Relaxed structures: BaAl4

In BaAl4, one Al atom in 20 (5-fold site) was replaced by Si or Zn. All runs used one cell of 25 atoms, in which the atoms and the lattice relaxed.

Si substituting for Al (5-fold site) in BaAl4 (I4/mmm), 1 in 20, relaxed in r2SCAN (VASP):
{"group": "I4", "cell": {"a": 10.217, "c": 11.18}, "sites": [["Al", "2a", 0, 0, 0.7853], ["Al", "4b", 0, 0.5, 0.1494], ["Al", "8c", 0.0973, 0.8048, 0.1473], ["Al", "8c", 0.0978, 0.8009, 0.6519], ["Al", "8c", 0.1, 0.2983, 0.2785], ["Al", "8c", 0.1021, 0.2989, 0.5203], ["Ba", "2a", 0, 0, 0.4013], ["Ba", "8c", 0.0985, 0.3001, 0.9006], ["Si", "2a", 0, 0, 0.02]]}

Si substituting for Al (5-fold site) in BaAl4 (I4/mmm), 1 in 20, relaxed in PBEsol (VASP):
{"group": "I4", "cell": {"a": 10.112, "c": 11.114}, "sites": [["Al", "2a", 0, 0, 0.7874], ["Al", "4b", 0, 0.5, 0.1495], ["Al", "8c", 0.0974, 0.8044, 0.147], ["Al", "8c", 0.0977, 0.8016, 0.6519], ["Al", "8c", 0.1002, 0.2983, 0.2796], ["Al", "8c", 0.1018, 0.2987, 0.5191], ["Ba", "2a", 0, 0, 0.4008], ["Ba", "8c", 0.0984, 0.2998, 0.9008], ["Si", "2a", 0, 0, 0.0192]]}

Zn substituting for Al (5-fold site) in BaAl4 (I4/mmm), 1 in 20, relaxed in r2SCAN (VASP):
{"group": "I4", "cell": {"a": 10.13, "c": 11.381}, "sites": [["Al", "2a", 0, 0, 0.785], ["Al", "4b", 0, 0.5, 0.1503], ["Al", "8c", 0.0965, 0.8068, 0.1478], ["Al", "8c", 0.0985, 0.8005, 0.6505], ["Al", "8c", 0.1001, 0.2989, 0.281], ["Al", "8c", 0.1028, 0.301, 0.5201], ["Ba", "2a", 0, 0, 0.4024], ["Ba", "8c", 0.1001, 0.2997, 0.9], ["Zn", "2a", 0, 0, 0.015]]}

Zn substituting for Al (5-fold site) in BaAl4 (I4/mmm), 1 in 20, relaxed in PBEsol (VASP):
{"group": "I4", "cell": {"a": 10.022, "c": 11.309}, "sites": [["Al", "2a", 0, 0, 0.7877], ["Al", "4b", 0, 0.5, 0.1504], ["Al", "8c", 0.0964, 0.8067, 0.1473], ["Al", "8c", 0.0982, 0.801, 0.6507], ["Al", "8c", 0.1003, 0.2987, 0.2821], ["Al", "8c", 0.1028, 0.3008, 0.5187], ["Ba", "2a", 0, 0, 0.4019], ["Ba", "8c", 0.1001, 0.3001, 0.8999], ["Zn", "2a", 0, 0, 0.0146]]}
